Tetragonal Co2NI from first principles

Co2NI was derived from Cu2NCl (C2; itself made from CuO by substitution) by replacing Cu by Co, then replacing Cl by I.

Method
Structure relaxed by PBEsol in the program VASP. Also run on that structure: r2SCAN (GPAW). Relaxed separately: the machine-learned potential PET-MAD-S 1.6.

Computing times, on virtual CPUs of a shared server
Method | k-points | One run
PBEsol (VASP) | 12×12×6 | not given
r2SCAN (GPAW) | 12×12×6 | 6.7 min on 2 CPUs
HSE06 (VASP) | 7×7×4 | not given
PET-MAD-S 1.6 | n/a | under 1 s on 1 CPU
One run is the wall time to compute the 4-atom cell from scratch, at fixed geometry with those k-points, plus any analysis of its bands, orbitals and charges, which differs between methods.

A machine-learned potential finds that this structure, once disturbed, distorts and gains at least 340 meV per atom. The density of states is a broadened average over interpolated bands, and can be 20% or more from the value at the Fermi level itself. The properties listed below are for a state with no moment on Co. The formation energy's elemental references include the I2 molecule. The Fermi velocity is from interpolated bands, which at times puts it 10 to 20% too low.

Structure
The crystal is tetragonal, P-4m2 (No. 115), with a = 3.247 Å, c = 5.777 Å. Its sites are N 1c (1/2, 1/2, 1/2); I 1b (1/2, 1/2, 0); Co 2g (1/2, 0, 0.368).

Properties
Formation energy (eV/atom): PBEsol gives 0.291
Volume per atom (Å³): PBEsol gives 15.23, PET-MAD-S 1.6 gives 15.87
Bulk modulus (GPa): PBEsol gives 105
Density of states at E_F (states/eV per atom): PBEsol gives 1.12, r2SCAN gives 0.96
Shear modulus (GPa): PBEsol gives 12
Debye temperature from elasticity (K): PBEsol gives 181
Highest phonon at Γ (cm⁻¹): PBEsol gives 606, PET-MAD-S 1.6 gives 558
Mean Fermi velocity (10⁵ m/s): PBEsol gives 1.9, r2SCAN gives 2.1

It has no band gap in PBEsol, and the states at the Fermi level are mainly Co d. In GPAW, PBEsol gives a formation energy of 0.345 eV/atom. Local-orbital PBE in the program CP2K disagrees on the formation energy, giving 0.498 eV/atom.

Stability
At 0 K, PBEsol finds no imaginary vibration at the zone centre, though local-orbital PBE in the program CP2K finds almost no stiffness against one strain. In PBEsol it is unstable against its elements.